Monoclinic MnTi2S2Se2 from first principles

MnTi2S2Se2 was built from FeTi2S2Se2 (C2/m; itself made from FeTi2S4 by substitution) by replacing Fe by Mn.

The geometry is from PBEsol (420 eV cutoff) under symmetry constraints. Single-point runs followed with r2SCAN+rVV10. Values from the machine-learned potential SevenNet-0 follow a separate relaxation.

Computing times, on virtual CPUs of a shared Intel Xeon (Granite Rapids) server
Method | k-points | One run
PBEsol | 11×11×7 | 2.5 min on 6 CPUs
r2SCAN+rVV10 | 11×11×7 | 3.6 min on 4 CPUs
SevenNet-0 | n/a | under 1 s on 1 CPU
One run is the wall time to compute the 7-atom cell from scratch, at fixed geometry with those k-points, plus any analysis of its bands, orbitals and charges, which differs between methods.

The formation energy's elemental references include antiferromagnetic fcc Mn and the S8 molecule. Bulk MnTi2S2Se2 was computed with parallel spins. At its relaxed geometry under PBEsol, the lower of two antiparallel starts ends within 15 meV per magnetic atom, so the true order is left open.

The crystal is monoclinic (C2/m). Its primitive cell in extended XYZ format, in Å:
7
Lattice="6.6136 -1.7123 -0.0698 6.6136 1.7123 -0.0698 -2.8076 0 5.2886" pbc="T T T"
S 2.955 0 3.715
S 7.465 0 1.434
Ti 2.599 0 1.298
Ti 7.82 0 3.851
Mn 0 0 0
Se 11.064 0 1.094
Se -0.645 0 4.055

Property | Method and value
Formation energy (eV/atom) | PBEsol gives −1.152, SevenNet-0 gives −1.098
Spin moment per atom (μB) | PBEsol gives 0.48, r2SCAN+rVV10 gives 0.47
Volume per atom (Å³) | PBEsol gives 17.02, SevenNet-0 gives 18.42
Bulk modulus (GPa) | SevenNet-0 gives 57

It has no band gap in PBEsol, and the states at the Fermi level are mainly Ti d and Mn d. The hybrid HSE06 in a DFT program has no result, as its electronic state failed the program's own checks.

At 0 K, SevenNet-0 finds no imaginary vibration in a supercell of 56 atoms.